Relaxed structures: LiCa2NSe

In LiCa2NSe, a fraction x of the Li atoms was replaced by Na. Every composition used one cell of 15 atoms with 3 of these sites, and the atoms and the lattice relaxed.

LiCa2NSe (C2/m), relaxed in r2SCAN (VASP):
{"group": "C2/m", "cell": {"a": 6.799, "b": 6.799, "c": 4.008, "beta": 90.02}, "sites": [["Ca", "4f", 0.25, 0.25, 0.5], ["Li", "2a", 0, 0, 0], ["N", "2c", 0, 0, 0.5], ["Se", "2b", 0, 0.5, 0]]}

LiCa2NSe (started in C2/m), relaxed in PBEsol (VASP) (doubtful: it relaxed to a cell whose proportions differ from the given one's by over 8%):
{"group": "P4/mmm", "cell": {"a": 4.764, "c": 3.984}, "sites": [["Ca", "2e", 0, 0.5, 0.5], ["Li", "1a", 0, 0, 0], ["N", "1b", 0, 0, 0.5], ["Se", "1c", 0.5, 0.5, 0]]}

NaLi2Ca6N3Se3 (C2/m), relaxed in PBEsol (VASP) (doubtful: it relaxed to a cell whose proportions differ from the given one's by over 8%):
{"group": "C2/m", "cell": {"a": 10.711, "b": 6.713, "c": 7.869, "beta": 97.09}, "sites": [["Ca", "4e", 0.25, 0.25, 0], ["Ca", "8j", 0.0959, 0.2491, 0.3454], ["Li", "4i", 0.1487, 0.5, 0.6817], ["N", "2d", 0, 0.5, 0.5], ["N", "4i", 0.1842, 0, 0.1839], ["Na", "2a", 0, 0, 0], ["Se", "2b", 0, 0.5, 0], ["Se", "4i", 0.1578, 0, 0.6774]]}

NaCa2NSe (P4/mmm), relaxed in r2SCAN (VASP):
{"group": "P4/mmm", "cell": {"a": 4.755, "c": 4.566}, "sites": [["Ca", "2e", 0, 0.5, 0.5], ["N", "1b", 0, 0, 0.5], ["Na", "1a", 0, 0, 0], ["Se", "1c", 0.5, 0.5, 0]]}

NaCa2NSe (P4/mmm), relaxed in PBEsol (VASP) (doubtful: it relaxed to a cell whose proportions differ from the given one's by over 8%):
{"group": "P4/mmm", "cell": {"a": 4.72, "c": 4.545}, "sites": [["Ca", "2e", 0, 0.5, 0.5], ["N", "1b", 0, 0, 0.5], ["Na", "1a", 0, 0, 0], ["Se", "1c", 0.5, 0.5, 0]]}
